Relaxed structures: La2O3

In La2O3, one La atom in 16 (site 1 of 2) was replaced by Nb, Mo or Cd. All runs used one cell of 40 atoms, in which the atoms and the lattice relaxed.

La2O3 (Ia-3), relaxed in r2SCAN:
{"group": "Ia-3", "cell": {"a": 11.379}, "sites": [["La", "8b", 0.25, 0.25, 0.25], ["La", "24d", 0, 0.25, 0.4711], ["O", "48e", 0.1107, 0.148, 0.6215]]}

La2O3 (Ia-3), relaxed in r2SCAN+D3(BJ):
{"group": "Ia-3", "cell": {"a": 11.348}, "sites": [["La", "8b", 0.25, 0.25, 0.25], ["La", "24d", 0, 0.25, 0.4714], ["O", "48e", 0.1105, 0.1481, 0.6216]]}

Nb substituting for La (site 1 of 2) in La2O3 (Ia-3), 1 in 16, spin-polarized, relaxed in r2SCAN:
{"group": "R-3", "cell": {"a": 15.928, "c": 9.785}, "sites": [["La", "9d", 0, 0.5, 0.5], ["La", "18f", 0.0119, 0.7731, 0.5142], ["La", "18f", 0.0739, 0.1735, 0.1517], ["Nb", "3b", 0, 0, 0.5], ["O", "18f", 0.002, 0.2675, 0.2478], ["O", "18f", 0.0067, 0.4842, 0.2504], ["O", "18f", 0.0653, 0.9307, 0.3964], ["O", "18f", 0.07, 0.1645, 0.8973]]}

Nb substituting for La (site 1 of 2) in La2O3 (Ia-3), 1 in 16, spin-polarized, relaxed in r2SCAN+D3(BJ):
{"group": "R-3", "cell": {"a": 15.884, "c": 9.751}, "sites": [["La", "9e", 0, 0.5, 0], ["La", "18f", 0.0119, 0.773, 0.0137], ["La", "18f", 0.074, 0.1734, 0.652], ["Nb", "3a", 0, 0, 0], ["O", "18f", 0.0019, 0.2676, 0.7482], ["O", "18f", 0.0064, 0.4839, 0.7503], ["O", "18f", 0.0652, 0.9306, 0.8963], ["O", "18f", 0.0701, 0.1644, 0.3971]]}

Mo substituting for La (site 1 of 2) in La2O3 (Ia-3), 1 in 16, spin-polarized, relaxed in r2SCAN:
{"group": "R-3", "cell": {"a": 15.926, "c": 9.802}, "sites": [["La", "9d", 0, 0.5, 0.5], ["La", "18f", 0.0124, 0.7756, 0.517], ["La", "18f", 0.073, 0.1737, 0.1515], ["Mo", "3b", 0, 0, 0.5], ["O", "18f", 0.0018, 0.2683, 0.2469], ["O", "18f", 0.0061, 0.4829, 0.251], ["O", "18f", 0.0674, 0.9264, 0.3924], ["O", "18f", 0.0695, 0.1648, 0.8965]]}

Mo substituting for La (site 1 of 2) in La2O3 (Ia-3), 1 in 16, spin-polarized, relaxed in PBEsol:
{"group": "R-3", "cell": {"a": 15.78, "c": 9.72}, "sites": [["La", "9d", 0, 0.5, 0.5], ["La", "18f", 0.0124, 0.7757, 0.517], ["La", "18f", 0.0732, 0.1737, 0.1515], ["Mo", "3b", 0, 0, 0.5], ["O", "18f", 0.0018, 0.268, 0.2469], ["O", "18f", 0.0061, 0.4834, 0.2511], ["O", "18f", 0.0673, 0.9268, 0.3929], ["O", "18f", 0.0701, 0.1651, 0.8976]]}

Mo substituting for La (site 1 of 2) in La2O3 (Ia-3), 1 in 16, spin-polarized, relaxed in r2SCAN+D3(BJ):
{"group": "R-3", "cell": {"a": 15.882, "c": 9.772}, "sites": [["La", "9d", 0, 0.5, 0.5], ["La", "18f", 0.0124, 0.7755, 0.5166], ["La", "18f", 0.0731, 0.1737, 0.1517], ["Mo", "3b", 0, 0, 0.5], ["O", "18f", 0.0017, 0.2685, 0.2472], ["O", "18f", 0.0059, 0.4827, 0.2509], ["O", "18f", 0.0672, 0.9263, 0.3924], ["O", "18f", 0.0696, 0.1648, 0.8964]]}

Cd substituting for La (site 1 of 2) in La2O3 (Ia-3), 1 in 16, spin-polarized, relaxed in r2SCAN:
{"group": "R-3", "cell": {"a": 16.009, "c": 9.843}, "sites": [["Cd", "3b", 0, 0, 0.5], ["La", "9d", 0, 0.5, 0.5], ["La", "18f", 0.011, 0.7725, 0.5187], ["La", "18f", 0.0735, 0.175, 0.1491], ["O", "18f", 0.0006, 0.2683, 0.2436], ["O", "18f", 0.0058, 0.4836, 0.2526], ["O", "18f", 0.0692, 0.1645, 0.8962], ["O", "18f", 0.0714, 0.9194, 0.3887]]}

Cd substituting for La (site 1 of 2) in La2O3 (Ia-3), 1 in 16, spin-polarized, relaxed in PBEsol:
{"group": "R-3", "cell": {"a": 15.869, "c": 9.766}, "sites": [["Cd", "3b", 0, 0, 0.5], ["La", "9d", 0, 0.5, 0.5], ["La", "18f", 0.0108, 0.7723, 0.5188], ["La", "18f", 0.0737, 0.1752, 0.1491], ["O", "18f", 0.0006, 0.268, 0.2434], ["O", "18f", 0.0058, 0.4841, 0.253], ["O", "18f", 0.0697, 0.1645, 0.8967], ["O", "18f", 0.072, 0.9185, 0.3886]]}

Cd substituting for La (site 1 of 2) in La2O3 (Ia-3), 1 in 16, spin-polarized, relaxed in r2SCAN+D3(BJ):
{"group": "R-3", "cell": {"a": 15.96, "c": 9.815}, "sites": [["Cd", "3a", 0, 0, 0], ["La", "9e", 0, 0.5, 0], ["La", "18f", 0.011, 0.7724, 0.0185], ["La", "18f", 0.0735, 0.1749, 0.6494], ["O", "18f", 0.0006, 0.2685, 0.7439], ["O", "18f", 0.0056, 0.4833, 0.7525], ["O", "18f", 0.0692, 0.1644, 0.396], ["O", "18f", 0.071, 0.9194, 0.8887]]}
